Relaxed structures: AlN

In AlN, one N atom in 27 was replaced by C, O or S. All runs used one cell of 54 atoms, in which the atoms and the lattice relaxed.

C substituting for N in AlN (F-43m), 1 in 27, spin-polarized, relaxed in PBEsol:
{"group": "F-43m", "cell": {"a": 13.163}, "sites": [["Al", "4d", 0.25, 0.25, 0.75], ["Al", "16e", 0.0833, 0.0833, 0.4167], ["Al", "16e", 0.0855, 0.0855, 0.0855], ["Al", "24g", 0.0837, 0.25, 0.25], ["Al", "48h", 0.0834, 0.0834, 0.75], ["C", "4a", 0, 0, 0], ["N", "16e", 0.1667, 0.1667, 0.6667], ["N", "16e", 0.1667, 0.1667, 0.3333], ["N", "24f", 0, 0, 0.3333], ["N", "48h", 0.0001, 0.1677, 0.8323]]}

O substituting for N in AlN (F-43m), 1 in 27, spin-polarized, relaxed in PBEsol:
{"group": "F-43m", "cell": {"a": 13.128}, "sites": [["Al", "4d", 0.25, 0.25, 0.75], ["Al", "16e", 0.0832, 0.0832, 0.4168], ["Al", "16e", 0.0863, 0.0863, 0.0863], ["Al", "24g", 0.0836, 0.25, 0.25], ["Al", "48h", 0.0833, 0.0833, 0.7493], ["N", "16e", 0.1666, 0.1666, 0.3334], ["N", "16e", 0.1667, 0.1667, 0.6667], ["N", "24f", 0, 0, 0.3333], ["N", "48h", 0.0004, 0.1661, 0.8339], ["O", "4a", 0, 0, 0]]}

S substituting for N in AlN (F-43m), 1 in 27, spin-polarized, relaxed in PBEsol:
{"group": "F-43m", "cell": {"a": 13.23}, "sites": [["Al", "4d", 0.25, 0.25, 0.75], ["Al", "16e", 0.0832, 0.0832, 0.4168], ["Al", "16e", 0.0963, 0.0963, 0.0963], ["Al", "24g", 0.0836, 0.25, 0.25], ["Al", "48h", 0.0835, 0.0835, 0.7492], ["N", "16e", 0.1666, 0.1666, 0.3334], ["N", "16e", 0.1667, 0.1667, 0.6667], ["N", "24f", 0, 0, 0.3332], ["N", "48h", 0.0006, 0.1685, 0.8315], ["S", "4a", 0, 0, 0]]}

S substituting for N in AlN (F-43m), 1 in 27, spin-polarized, relaxed in r2SCAN:
{"group": "F-43m", "cell": {"a": 13.209}, "sites": [["Al", "4d", 0.25, 0.25, 0.75], ["Al", "16e", 0.0832, 0.0832, 0.4168], ["Al", "16e", 0.0962, 0.0962, 0.0962], ["Al", "24g", 0.0836, 0.25, 0.25], ["Al", "48h", 0.0835, 0.0835, 0.7492], ["N", "16e", 0.1665, 0.1665, 0.3335], ["N", "16e", 0.1667, 0.1667, 0.6667], ["N", "24f", 0, 0, 0.3332], ["N", "48h", 0.0004, 0.1685, 0.8315], ["S", "4a", 0, 0, 0]]}
